Relaxed structures: AuAg2In3

In AuAg2In3, every In atom was replaced by Cu, Sn or Sb. Each began in the structure of AuAg2In3, and the atoms and the lattice relaxed within its symmetry.

AuAg2In3 (Fmm2), unstable to distortion according to a learned potential, relaxed in PBE (SIESTA):
{"group": "Fmm2", "cell": {"a": 5.602, "b": 9.773, "c": 9.658}, "sites": [["Ag", "8b", 0.25, 0.25, 0.2455], ["Au", "4a", 0, 0, 0.1576], ["In", "4a", 0, 0, 0.854], ["In", "8c", 0, 0.1534, 0.4987]]}

AuAg2Cu3 (Fmm2), unstable to distortion according to a learned potential, relaxed in PBE (SIESTA):
{"group": "Fmm2", "cell": {"a": 5.227, "b": 10.183, "c": 7.304}, "sites": [["Ag", "8b", 0.25, 0.25, 0.2558], ["Au", "4a", 0, 0, 0.1682], ["Cu", "4a", 0, 0, 0.8108], ["Cu", "8c", 0, 0.1143, 0.5047]]}

AuAg2Sn3 (Fmm2), relaxed in PBE (SIESTA):
{"group": "Fmm2", "cell": {"a": 5.639, "b": 9.81, "c": 9.783}, "sites": [["Ag", "8b", 0.25, 0.25, 0.2465], ["Au", "4a", 0, 0, 0.1542], ["Sn", "4a", 0, 0, 0.8544], ["Sn", "8c", 0, 0.1537, 0.4992]]}

AuAg2Sb3 (Fmm2), unstable to distortion according to a learned potential, relaxed in PBE (SIESTA):
{"group": "Fmm2", "cell": {"a": 5.718, "b": 10.221, "c": 9.484}, "sites": [["Ag", "8b", 0.25, 0.25, 0.2449], ["Au", "4a", 0, 0, 0.163], ["Sb", "4a", 0, 0, 0.8574], ["Sb", "8c", 0, 0.1453, 0.4948]]}

AuAg2Sb3 (Fmm2), held on the lattice of AuAg2In3, relaxed in PBEsol (VASP):
{"group": "Fmm2", "cell": {"a": 5.471, "b": 9.623, "c": 9.403}, "sites": [["Ag", "8b", 0.25, 0.25, 0.2493], ["Au", "4a", 0, 0, 0.1489], ["Sb", "4a", 0, 0, 0.8515], ["Sb", "8c", 0, 0.1515, 0.5005]]}

AuAg2Sb3 (Fmm2), held on the lattice of AuAg2In3, relaxed in PBE (SIESTA):
{"group": "Fmm2", "cell": {"a": 5.603, "b": 9.773, "c": 9.657}, "sites": [["Ag", "8b", 0.25, 0.25, 0.2486], ["Au", "4a", 0, 0, 0.1509], ["Sb", "4a", 0, 0, 0.8505], ["Sb", "8c", 0, 0.152, 0.5007]]}
